Relaxed structures: MgZn5Se4Te2

In MgZn5Se4Te2, one Se atom in 12 (site 1 of 2) was replaced by As or Sb. All runs used one cell of 36 atoms, in which the atoms and the lattice relaxed.

MgZn5Se4Te2 (P31m), relaxed in r2SCAN+D4:
{"group": "P31m", "cell": {"a": 7.143, "c": 6.779}, "sites": [["Mg", "1a", 0, 0, 0.5055], ["Se", "1a", 0, 0, 0.8877], ["Se", "3c", 0, 0.3396, 0.3724], ["Te", "2b", "1/3", "2/3", 0.8707], ["Zn", "2b", "1/3", "2/3", 0.4817], ["Zn", "3c", 0, 0.3204, 0.0116]]}

As substituting for Se (site 1 of 2) in MgZn5Se4Te2 (P31m), 1 in 12, relaxed in r2SCAN:
36
Lattice="3.5814 6.1919 6.8371 3.5814 -6.1919 6.8371 7.1484 0 -6.8295" pbc="T T T"
Mg 7.16 0 -3.391
Se 7.152 0 -0.793
Zn 9.59 -4.2 0.106
Zn 6.016 -1.98 0.094
Zn 2.303 0 0.079
Zn 6.016 1.98 0.094
Zn 9.59 4.2 0.106
Zn 9.421 0 0.197
Se 5.938 -2.104 2.542
Se 2.446 0 2.53
Se 5.938 2.104 2.542
Se 9.53 -4.092 2.55
As 9.564 0 2.559
Se 9.53 4.092 2.55
Zn 7.168 -4.126 3.277
Zn 3.584 -2.072 3.287
Zn 10.688 -1.987 3.273
Zn 10.688 1.987 3.273
Zn 3.584 2.072 3.287
Zn 7.168 4.126 3.277
Mg 7.166 0 3.481
Te 7.16 -4.119 5.941
Te 3.578 -2.048 5.934
Te 3.578 2.048 5.934
Te 7.16 4.119 5.941
Te 10.749 -2.074 5.953
Te 10.749 2.074 5.953
Se 7.155 0 6.099
Zn 6 -1.984 6.944
Zn 9.467 0 6.929
Zn 6 1.984 6.944
Se 5.94 -2.115 9.386
Se 9.589 0 9.385
Se 5.94 2.115 9.386
Mg 7.148 0 10.283
Se 7.168 0 12.903

As substituting for Se (site 1 of 2) in MgZn5Se4Te2 (P31m), 1 in 12, relaxed in PBEsol:
36
Lattice="3.5589 6.155 6.797 3.5589 -6.155 6.797 7.1037 0 -6.7895" pbc="T T T"
Mg 7.116 0 -3.373
Se 7.108 0 -0.78
Zn 9.53 -4.171 0.103
Zn 5.977 -1.971 0.093
Zn 2.293 0 0.077
Zn 5.977 1.971 0.093
Zn 9.53 4.171 0.103
Zn 9.365 0 0.189
Se 9.465 -4.058 2.534
Se 5.898 -2.101 2.525
Se 2.445 0 2.513
As 9.513 0 2.542
Se 5.898 2.101 2.525
Se 9.465 4.058 2.534
Zn 7.122 -4.102 3.259
Zn 3.564 -2.06 3.268
Zn 10.621 -1.983 3.257
Zn 10.621 1.983 3.257
Zn 3.564 2.06 3.268
Zn 7.122 4.102 3.259
Mg 7.123 0 3.466
Te 7.115 -4.094 5.904
Te 10.681 -2.062 5.913
Te 3.554 -2.034 5.896
Te 3.554 2.034 5.896
Te 10.681 2.062 5.913
Te 7.115 4.094 5.904
Se 7.11 0 6.077
Zn 5.96 -1.975 6.904
Zn 9.413 0 6.888
Zn 5.96 1.975 6.904
Se 5.893 -2.114 9.33
Se 9.539 0 9.329
Se 5.893 2.114 9.33
Mg 7.099 0 10.222
Se 7.123 0 12.837

As substituting for Se (site 1 of 2) in MgZn5Se4Te2 (P31m), 1 in 12, relaxed in r2SCAN+D4:
36
Lattice="3.5666 6.166 6.8122 3.5666 -6.166 6.8122 7.1185 0 -6.8046" pbc="T T T"
Mg 7.132 0 -3.378
Se 7.122 0 -0.793
Zn 9.551 -4.182 0.106
Zn 5.991 -1.971 0.094
Zn 2.293 0 0.078
Zn 5.991 1.971 0.094
Zn 9.551 4.182 0.106
Zn 9.38 0 0.197
Se 9.491 -4.076 2.542
Se 5.914 -2.094 2.533
Se 2.436 0 2.52
Se 5.914 2.094 2.533
Se 9.491 4.076 2.542
As 9.523 0 2.551
Zn 7.138 -4.109 3.265
Zn 3.569 -2.063 3.275
Zn 10.644 -1.98 3.262
Zn 10.644 1.98 3.262
Zn 3.569 2.063 3.275
Zn 7.138 4.109 3.265
Mg 7.136 0 3.47
Te 7.13 -4.102 5.918
Te 10.705 -2.066 5.93
Te 3.562 -2.038 5.911
Te 3.562 2.038 5.911
Te 10.705 2.066 5.93
Te 7.13 4.102 5.918
Se 7.125 0 6.076
Zn 5.975 -1.975 6.92
Zn 9.428 0 6.904
Zn 5.975 1.975 6.92
Se 5.915 -2.106 9.353
Se 9.548 0 9.352
Se 5.915 2.106 9.353
Mg 7.117 0 10.247
Se 7.138 0 12.853

Sb substituting for Se (site 1 of 2) in MgZn5Se4Te2 (P31m), 1 in 12, relaxed in r2SCAN:
36
Lattice="3.6041 6.2265 6.8639 3.6041 -6.2265 6.8639 7.1757 0 -6.8467" pbc="T T T"
Mg 7.2 0 -3.425
Se 7.142 0 -0.835
Zn 9.434 0 0.032
Zn 9.653 -4.222 0.106
Zn 6.035 -1.981 0.092
Zn 2.318 0 0.069
Zn 6.035 1.981 0.092
Zn 9.653 4.222 0.106
Se 5.966 -2.13 2.548
Se 2.473 0 2.533
Se 5.966 2.13 2.548
Se 9.572 -4.141 2.56
Sb 9.611 0 2.564
Se 9.572 4.141 2.56
Zn 7.204 -4.158 3.309
Zn 3.612 -2.085 3.288
Zn 3.612 2.085 3.288
Zn 7.204 4.158 3.309
Zn 10.807 -2.133 3.37
Zn 10.807 2.133 3.37
Mg 7.031 0 3.585
Te 3.61 -2.074 5.935
Te 3.61 2.074 5.935
Te 7.197 -4.139 5.973
Te 10.814 -2.099 6.025
Te 10.814 2.099 6.025
Te 7.197 4.139 5.973
Se 7.185 0 6.176
Zn 6.024 -2.005 6.973
Zn 9.523 0 6.957
Zn 6.024 2.005 6.973
Se 5.995 -2.135 9.424
Se 9.645 0 9.427
Se 5.995 2.135 9.424
Mg 7.197 0 10.332
Se 7.217 0 12.955

Sb substituting for Se (site 1 of 2) in MgZn5Se4Te2 (P31m), 1 in 12, relaxed in PBEsol:
36
Lattice="3.5809 6.1887 6.8244 3.5809 -6.1887 6.8244 7.1272 0 -6.8062" pbc="T T T"
Mg 7.157 0 -3.409
Se 7.088 0 -0.825
Zn 9.368 0 0.03
Zn 9.587 -4.192 0.105
Zn 5.993 -1.973 0.092
Zn 2.309 0 0.068
Zn 5.993 1.973 0.092
Zn 9.587 4.192 0.105
Se 9.503 -4.107 2.544
Se 5.929 -2.126 2.531
Se 2.476 0 2.516
Sb 9.555 0 2.549
Se 5.929 2.126 2.531
Se 9.503 4.107 2.544
Zn 7.155 -4.135 3.291
Zn 3.595 -2.072 3.27
Zn 3.595 2.072 3.27
Zn 7.155 4.135 3.291
Zn 10.734 -2.125 3.353
Zn 10.734 2.125 3.353
Mg 6.988 0 3.575
Te 7.148 -4.112 5.936
Te 3.584 -2.058 5.897
Te 3.584 2.058 5.897
Te 7.148 4.112 5.936
Te 10.743 -2.086 5.988
Te 10.743 2.086 5.988
Se 7.137 0 6.158
Zn 5.978 -1.996 6.935
Zn 9.464 0 6.916
Zn 5.978 1.996 6.935
Se 5.947 -2.133 9.37
Se 9.59 0 9.37
Se 5.947 2.133 9.37
Mg 7.144 0 10.273
Se 7.172 0 12.891

Sb substituting for Se (site 1 of 2) in MgZn5Se4Te2 (P31m), 1 in 12, relaxed in r2SCAN+D4:
36
Lattice="3.5911 6.2018 6.839 3.5911 -6.2018 6.839 7.1437 0 -6.8187" pbc="T T T"
Mg 7.171 0 -3.411
Se 7.108 0 -0.835
Zn 9.389 0 0.034
Zn 9.613 -4.205 0.109
Zn 6.009 -1.973 0.094
Zn 2.308 0 0.069
Zn 6.009 1.973 0.094
Zn 9.613 4.205 0.109
Se 5.944 -2.12 2.541
Se 2.465 0 2.524
Se 5.944 2.12 2.541
Se 9.534 -4.126 2.554
Sb 9.573 0 2.558
Se 9.534 4.126 2.554
Zn 7.175 -4.142 3.298
Zn 3.599 -2.075 3.277
Zn 3.599 2.075 3.277
Zn 7.175 4.142 3.298
Zn 10.764 -2.126 3.361
Zn 10.764 2.126 3.361
Mg 7.002 0 3.575
Te 3.596 -2.064 5.913
Te 3.596 2.064 5.913
Te 7.168 -4.122 5.951
Te 10.771 -2.09 6.006
Te 10.771 2.09 6.006
Te 7.168 4.122 5.951
Se 7.157 0 6.154
Zn 5.999 -1.996 6.95
Zn 9.485 0 6.933
Zn 5.999 1.996 6.95
Se 5.974 -2.126 9.392
Se 9.606 0 9.394
Se 5.974 2.126 9.392
Mg 7.168 0 10.296
Se 7.191 0 12.906
